Computed properties of ScInBN3 (P3m1)

This crystal was built from ScInGaN3 (P3m1; itself made from ScN by substitution) by replacing Ga by B.

How was it computed?
The geometry is from PBEsol (VASP, 520 eV cutoff) under symmetry constraints. Single-point runs followed with G0W0@PBEsol (VASP).

Computing times, on virtual CPUs of a shared server
Method | k-points | One run
PBEsol (VASP) | 9×9×4 | not given
LAK (VASP) | 9×9×4 | not given
PBE0 (PySCF) | 5×5×2 | 81 min on 1 CPU
G0W0@PBEsol (VASP) | 4×4×2 | not given
One run is the wall time to compute the 6-atom cell from scratch, at fixed geometry with those k-points, plus any analysis of its bands, orbitals and charges, which differs between methods.

A machine-learned potential finds that this structure, once disturbed, distorts and gains at least 745 meV per atom. The G0W0@PBEsol k-mesh misses a band edge, which was reached by a step of 0.56 eV along the PBEsol bands.

What does the calculation predict?
Band gap (eV): PBEsol gives 1.11, G0W0@PBEsol gives 1.94
Formation energy (eV/atom): PBEsol gives −0.127
Volume per atom (Å³): PBEsol gives 9.71
Harmonic-mean electron mass (m_e): PBEsol gives 0.376

In PBEsol the gap is indirect; the valence edge is mainly N p; the conduction edge is mainly Sc d and In s. Local-orbital LDA in the program SIESTA disagrees on the formation energy, giving −0.541 eV/atom. The hybrid PBE0 in the program PySCF disagrees on the band gap, giving 2.96 eV.

What is known of its stability?
At 0 K, PBEsol finds it unstable, with imaginary vibration at the zone centre (down to 528i cm⁻¹).

Where are the atoms?
data_ScInBN3
_symmetry_space_group_name_H-M 'P3m1'
_symmetry_Int_Tables_number 156
_cell_length_a 3.026
_cell_length_b 3.026
_cell_length_c 7.344
_cell_angle_alpha 90
_cell_angle_beta 90
_cell_angle_gamma 120
loop_
_atom_site_label
_atom_site_fract_x
_atom_site_fract_y
_atom_site_fract_z
N1 0.3333 0.6667 0.1347
N2 0 0 0.4855
N3 0.6667 0.3333 0.8817
Sc1 0.6667 0.3333 0.3097
B1 0 0 0.0094
In1 0.3333 0.6667 0.6791